Relaxed structures: Sr3HfTiO7

In Sr3HfTiO7, every Sr atom was replaced by Ca, Ba or Pb. Each began in the structure of Sr3HfTiO7, and the atoms and the lattice relaxed within its symmetry.

Ca3HfTiO7 (I4mm), unstable to distortion according to a learned potential, relaxed in PBEsol (Quantum ESPRESSO):
{"group": "I4mm", "cell": {"a": 3.971, "c": 19.629}, "sites": [["Ca", "2a", 0, 0, 0.3121], ["Ca", "2a", 0, 0, 0.5101], ["Ca", "2a", 0, 0, 0.6835], ["Hf", "2a", 0, 0, 0.8987], ["O", "2a", 0, 0, 0.0045], ["O", "2a", 0, 0, 0.1987], ["O", "2a", 0, 0, 0.7934], ["O", "4b", 0, 0.5, 0.0998], ["O", "4b", 0, 0.5, 0.3982], ["Ti", "2a", 0, 0, 0.1031]]}

Ba3HfTiO7 (I4mm), unstable to distortion according to a learned potential, relaxed in PBEsol (Quantum ESPRESSO):
{"group": "I4mm", "cell": {"a": 4.087, "c": 21.395}, "sites": [["Ba", "2a", 0, 0, 0.313], ["Ba", "2a", 0, 0, 0.5044], ["Ba", "2a", 0, 0, 0.682], ["Hf", "2a", 0, 0, 0.9048], ["O", "2a", 0, 0, 0.0043], ["O", "2a", 0, 0, 0.1862], ["O", "2a", 0, 0, 0.8071], ["O", "4b", 0, 0.5, 0.0957], ["O", "4b", 0, 0.5, 0.4051], ["Ti", "2a", 0, 0, 0.0969]]}

Pb3HfTiO7 (I4mm), unstable to distortion according to a learned potential, relaxed in PBEsol (Quantum ESPRESSO):
{"group": "I4mm", "cell": {"a": 4.004, "c": 21.154}, "sites": [["Hf", "2a", 0, 0, 0.9068], ["O", "2a", 0, 0, 0.0025], ["O", "2a", 0, 0, 0.1874], ["O", "2a", 0, 0, 0.7997], ["O", "4b", 0, 0.5, 0.0927], ["O", "4b", 0, 0.5, 0.3946], ["Pb", "2a", 0, 0, 0.3169], ["Pb", "2a", 0, 0, 0.517], ["Pb", "2a", 0, 0, 0.6951], ["Ti", "2a", 0, 0, 0.0999]]}

Ba3HfTiO7 (I4mm), held on the lattice of Sr3HfTiO7, relaxed in r2SCAN (VASP):
{"group": "I4mm", "cell": {"a": 4.018, "c": 20.577}, "sites": [["Ba", "2a", 0, 0, 0.3118], ["Ba", "2a", 0, 0, 0.5035], ["Ba", "2a", 0, 0, 0.6834], ["Hf", "2a", 0, 0, 0.9039], ["O", "2a", 0, 0, 0.004], ["O", "2a", 0, 0, 0.1894], ["O", "2a", 0, 0, 0.8048], ["O", "4b", 0, 0.5, 0.096], ["O", "4b", 0, 0.5, 0.4048], ["Ti", "2a", 0, 0, 0.0974]]}

Ba3HfTiO7 (I4mm), held on the lattice of Sr3HfTiO7, relaxed in PBEsol (Quantum ESPRESSO):
{"group": "I4mm", "cell": {"a": 4.011, "c": 20.422}, "sites": [["Ba", "2a", 0, 0, 0.3121], ["Ba", "2a", 0, 0, 0.5038], ["Ba", "2a", 0, 0, 0.6827], ["Hf", "2a", 0, 0, 0.9037], ["O", "2a", 0, 0, 0.0044], ["O", "2a", 0, 0, 0.1898], ["O", "2a", 0, 0, 0.804], ["O", "4b", 0, 0.5, 0.096], ["O", "4b", 0, 0.5, 0.405], ["Ti", "2a", 0, 0, 0.0977]]}
